Relaxed structures: TaNb9C5

The amount of B in TaNb9C5 was varied, by putting it in place of one C atom (site 2 of 5) in cells of 45 and 15 atoms. In each cell the atoms and the lattice relaxed.

TaNb9C5 (P3m1), relaxed in r2SCAN:
{"group": "P3m1", "cell": {"a": 3.13, "c": 24.903}, "sites": [["C", "1b", "1/3", "2/3", 0.0003], ["C", "1b", "1/3", "2/3", 0.2004], ["C", "1b", "1/3", "2/3", 0.3991], ["C", "1b", "1/3", "2/3", 0.5998], ["C", "1b", "1/3", "2/3", 0.8], ["Nb", "1a", 0, 0, 0.1504], ["Nb", "1a", 0, 0, 0.5497], ["Nb", "1a", 0, 0, 0.7499], ["Nb", "1a", 0, 0, 0.9501], ["Nb", "1c", "2/3", "1/3", 0.0504], ["Nb", "1c", "2/3", "1/3", 0.2506], ["Nb", "1c", "2/3", "1/3", 0.4498], ["Nb", "1c", "2/3", "1/3", 0.6499], ["Nb", "1c", "2/3", "1/3", 0.8501], ["Ta", "1a", 0, 0, 0.3496]]}

TaNb9C5 (P3m1), relaxed in PBEsol:
{"group": "P3m1", "cell": {"a": 3.108, "c": 24.735}, "sites": [["C", "1b", "1/3", "2/3", 0.0002], ["C", "1b", "1/3", "2/3", 0.2003], ["C", "1b", "1/3", "2/3", 0.3994], ["C", "1b", "1/3", "2/3", 0.5999], ["C", "1b", "1/3", "2/3", 0.8], ["Nb", "1a", 0, 0, 0.1503], ["Nb", "1a", 0, 0, 0.5498], ["Nb", "1a", 0, 0, 0.75], ["Nb", "1a", 0, 0, 0.9502], ["Nb", "1c", "2/3", "1/3", 0.0502], ["Nb", "1c", "2/3", "1/3", 0.2504], ["Nb", "1c", "2/3", "1/3", 0.4498], ["Nb", "1c", "2/3", "1/3", 0.6499], ["Nb", "1c", "2/3", "1/3", 0.8501], ["Ta", "1a", 0, 0, 0.3496]]}

TaNb9C5 (P3m1), relaxed in HSE06:
{"group": "P3m1", "cell": {"a": 3.113, "c": 24.806}, "sites": [["C", "1b", "1/3", "2/3", 0.0002], ["C", "1b", "1/3", "2/3", 0.2002], ["C", "1b", "1/3", "2/3", 0.3995], ["C", "1b", "1/3", "2/3", 0.5999], ["C", "1b", "1/3", "2/3", 0.8], ["Nb", "1a", 0, 0, 0.1504], ["Nb", "1a", 0, 0, 0.55], ["Nb", "1a", 0, 0, 0.7501], ["Nb", "1a", 0, 0, 0.9503], ["Nb", "1c", "2/3", "1/3", 0.05], ["Nb", "1c", "2/3", "1/3", 0.2501], ["Nb", "1c", "2/3", "1/3", 0.4498], ["Nb", "1c", "2/3", "1/3", 0.6498], ["Nb", "1c", "2/3", "1/3", 0.8499], ["Ta", "1a", 0, 0, 0.3498]]}

B substituting for C (site 2 of 5) in TaNb9C5 (P3m1), 6.67% B, relaxed in r2SCAN:
{"group": "P31m", "cell": {"a": 5.428, "c": 24.931}, "sites": [["B", "1a", 0, 0, 0.2004], ["C", "1a", 0, 0, 0.3997], ["C", "1a", 0, 0, 0.6], ["C", "1a", 0, 0, 0.7998], ["C", "1a", 0, 0, 0.9997], ["C", "2b", "1/3", "2/3", 0.2004], ["C", "2b", "1/3", "2/3", 0.3997], ["C", "2b", "1/3", "2/3", 0.6], ["C", "2b", "1/3", "2/3", 0.7998], ["C", "2b", "1/3", "2/3", 0.9997], ["Nb", "3c", 0, 0.3333, 0.0497], ["Nb", "3c", 0, 0.3333, 0.8499], ["Nb", "3c", 0, 0.3333, 0.65], ["Nb", "3c", 0, 0.3334, 0.4503], ["Nb", "3c", 0, 0.338, 0.2515], ["Nb", "3c", 0, 0.662, 0.1495], ["Nb", "3c", 0, 0.6666, 0.9496], ["Nb", "3c", 0, 0.6667, 0.7498], ["Nb", "3c", 0, 0.6667, 0.5499], ["Ta", "3c", 0, 0.6668, 0.3502]]}

B substituting for C (site 2 of 5) in TaNb9C5 (P3m1), 6.67% B, relaxed in PBEsol:
{"group": "P31m", "cell": {"a": 5.389, "c": 24.752}, "sites": [["B", "1a", 0, 0, 0.7998], ["C", "1a", 0, 0, 0.0004], ["C", "1a", 0, 0, 0.2001], ["C", "1a", 0, 0, 0.3999], ["C", "1a", 0, 0, 0.6], ["C", "2b", "1/3", "2/3", 0.0004], ["C", "2b", "1/3", "2/3", 0.2001], ["C", "2b", "1/3", "2/3", 0.3999], ["C", "2b", "1/3", "2/3", 0.6], ["C", "2b", "1/3", "2/3", 0.7997], ["Nb", "3c", 0, 0.3333, 0.4499], ["Nb", "3c", 0, "1/3", 0.2501], ["Nb", "3c", 0, 0.3334, 0.0504], ["Nb", "3c", 0, 0.3386, 0.8507], ["Nb", "3c", 0, 0.6614, 0.7487], ["Nb", "3c", 0, 0.6666, 0.5496], ["Nb", "3c", 0, "2/3", 0.1502], ["Nb", "3c", 0, 0.6667, 0.35], ["Nb", "3c", 0, 0.6667, 0.9504], ["Ta", "3c", 0, 0.3332, 0.6498]]}

B substituting for C (site 2 of 5) in TaNb9C5 (P3m1), 6.67% B, relaxed in HSE06:
{"group": "P31m", "cell": {"a": 5.399, "c": 24.835}, "sites": [["B", "1a", 0, 0, 0.2002], ["C", "1a", 0, 0, 0.4001], ["C", "1a", 0, 0, 0.6001], ["C", "1a", 0, 0, 0.7998], ["C", "1a", 0, 0, 0.9996], ["C", "2b", "1/3", "2/3", 0.2002], ["C", "2b", "1/3", "2/3", 0.4001], ["C", "2b", "1/3", "2/3", 0.6001], ["C", "2b", "1/3", "2/3", 0.7998], ["C", "2b", "1/3", "2/3", 0.9996], ["Nb", "3c", 0, 0.3333, 0.8497], ["Nb", "3c", 0, 0.3333, 0.0495], ["Nb", "3c", 0, 0.3333, 0.6499], ["Nb", "3c", 0, 0.3334, 0.4503], ["Nb", "3c", 0, 0.3382, 0.2511], ["Nb", "3c", 0, 0.6618, 0.1495], ["Nb", "3c", 0, 0.6666, 0.9497], ["Nb", "3c", 0, 0.6667, 0.75], ["Nb", "3c", 0, 0.6667, 0.5502], ["Ta", "3c", 0, 0.6668, 0.3503]]}

B substituting for C (site 2 of 5) in TaNb9C5 (P3m1), 20% B, relaxed in r2SCAN:
15
Lattice="3.1391 0 0 -1.5696 2.7186 0 0 0 24.9822" pbc="T T T"
Nb 1.57 0.906 1.213
Nb 0 0 3.685
B 0 1.812 5.004
Nb 1.57 0.906 6.329
Ta 0 0 8.778
C 0 1.812 10.015
Nb 1.57 0.906 11.272
Nb 0 0 13.75
C 0 1.812 14.998
Nb 1.57 0.906 16.244
Nb 0 0 18.728
C 0 1.812 19.974
Nb 1.57 0.906 21.221
Nb 0 0 23.702
C 0 1.812 24.946

B substituting for C (site 2 of 5) in TaNb9C5 (P3m1), 20% B, relaxed in PBEsol:
15
Lattice="3.1163 0 0 -1.5581 2.6988 0 0 0 24.8014" pbc="T T T"
Nb 1.558 0.9 1.201
Nb 0 0 3.651
B 0 1.799 4.964
Nb 1.558 0.9 6.283
Ta 0 0 8.715
C 0 1.799 9.946
Nb 1.558 0.9 11.19
Nb 0 0 13.653
C 0 1.799 14.89
Nb 1.558 0.9 16.125
Nb 0 0 18.596
C 0 1.799 19.831
Nb 1.558 0.9 21.067
Nb 0 0 23.533
C 0 1.799 24.766

B substituting for C (site 2 of 5) in TaNb9C5 (P3m1), 20% B, relaxed in HSE06:
15
Lattice="3.1228 0 0 -1.5614 2.7044 0 0 0 24.9022" pbc="T T T"
Nb 1.561 0.901 1.199
Nb 0 0 3.673
B 0 1.803 4.984
Nb 1.561 0.901 6.3
Ta 0 0 8.755
C 0 1.803 9.995
Nb 1.561 0.901 11.239
Nb 0 0 13.716
C 0 1.803 14.953
Nb 1.561 0.901 16.19
Nb 0 0 18.672
C 0 1.803 19.909
Nb 1.561 0.901 21.146
Nb 0 0 23.626
C 0 1.803 24.861
